Computed properties of Ba2Ca2O2SeTe (P3m1)

This crystal was built from Ba2Zn2O2SeTe (P3m1) by replacing Zn by Ca.

The DFT code relaxed the cell in r2SCAN, with the DFT code's soft PAW datasets, plane waves to 500 eV, Gaussian smearing of 0.02 eV. That geometry also served for the hybrid HSE06. A copy was also relaxed with PBEsol.

Computing times, on virtual CPUs of a shared AMD EPYC server
Method | k-points | One run
r2SCAN | 7×7×2 | 65 s on 1 CPU
PBEsol | 7×7×2 | 36 s on 1 CPU
r2SCAN+D3(BJ) | 7×7×2 | 33 s on 1 CPU
HSE06 | 4×4×1 | 51 s on 1 CPU
HISS | 4×4×1 | 72 s on 1 CPU
One run is the wall time to compute the 8-atom cell from scratch, at fixed geometry with those k-points, plus any analysis of its bands, orbitals and charges, which differs between methods.

Spin-orbit coupling is left out of the properties listed below, though the crystal holds Te.

The crystal is trigonal (P3m1). Its primitive cell in JSON:
{"lattice_angstrom": [[4.4623, 0.0, 0.0], [-2.2312, 3.8645, 0.0], [0.0, 0.0, 13.5783]], "species": ["O", "O", "Ca", "Ca", "Se", "Te", "Ba", "Ba"], "fractional": [[0.6667, 0.3333, 0.4288], [0.6667, 0.3333, 0.9485], [0.6667, 0.3333, 0.273], [0.6667, 0.3333, 0.7916], [0.3333, 0.6667, 0.1857], [0.0, 0.0, 0.6799], [0.0, 0.0, 0.0116], [0.3333, 0.6667, 0.4917]]}

Ba has 3 O at 2.71 to 2.72 Å.

Property | r2SCAN | HSE06 | PBEsol
Band gap (eV) | 2.62 | 2.99 | 2.04
Formation energy (eV/atom) | −2.424 | n/a | −2.203
Volume per atom (Å³) | 29.27 | n/a | 28.18
Mean static permittivity | 10.5 | n/a | 11.1
Bulk modulus (GPa) | n/a | n/a | 44
Harmonic-mean electron mass (m_e) | 0.368 | n/a | 0.337

In r2SCAN the gap is direct; the valence edge is mainly Te p; the conduction edge is mainly Ba s and Ca s.

At 0 K, r2SCAN finds no imaginary vibration at the zone centre.